Crystal record: InGa2AlSb3As (Cm)

This crystal was modelled from InGa2AlSb4 (Cm; itself made from GaAlSb2 by substitution) by replacing 25% of the Sb by As in an ordered pattern.

Our DFT code relaxed the cell in PBE, with our DFT code's soft PAW datasets, plane waves to 420 eV, Gaussian smearing of 0.02 eV. A copy was also relaxed with the machine-learned potential PET-OMAD-S.

Computing times, on virtual CPUs of a shared Intel Xeon (Granite Rapids) server
Method | k-points | One run
PBE (our DFT code) | 6×6×3 | 2.9 min on 1 CPU
mBJ (VASP) | 6×6×3 | not given
HSEsol (VASP) | 3×3×2 | not given
PET-OMAD-S | n/a | under 1 s on 1 CPU
One run is the wall time to compute the 8-atom cell from scratch, at fixed geometry with those k-points, plus any analysis of its bands, orbitals and charges, which differs between methods.

A review of the runs doubts the band gap from HSEsol (VASP), as the step to a band edge, which was taken from another method's bands, may not hold here.

{"space_group": "Cm (No. 8)", "abc_angstrom": [14.606, 4.392, 7.602], "angles": [90, 100.03, 90], "sites": [["Al", "2a", 0.5031, 0, 0.5005], ["Ga", "2a", 0.252, 0, 0.7602], ["Ga", "2a", 0.7545, 0, 0.2402], ["In", "2a", 0.9888, 0, 0.9977], ["As", "2a", 0.803, 0, 0.9342], ["Sb", "2a", 0.0651, 0, 0.682], ["Sb", "2a", 0.3156, 0, 0.4381], ["Sb", "2a", 0.5678, 0, 0.1971]]}

Al has 4 Sb at 2.64 to 2.70 Å; In has 1 As at 2.67 and 3 Sb at 2.80 to 2.82 Å.

Method | Formation energy (eV/atom) | Volume per atom (Å³) | Bulk modulus (GPa)
PBE | −0.159 | 30.01 | 45
PET-OMAD-S | −0.119 | 28.64 | 48

It has no band gap in PBE.

At 0 K, PBE finds no imaginary vibration at the zone centre. Its PBE energy of mixing from InGa2AlSb4 and InGa2AlAs4 in the Cm structure is +33 meV/atom.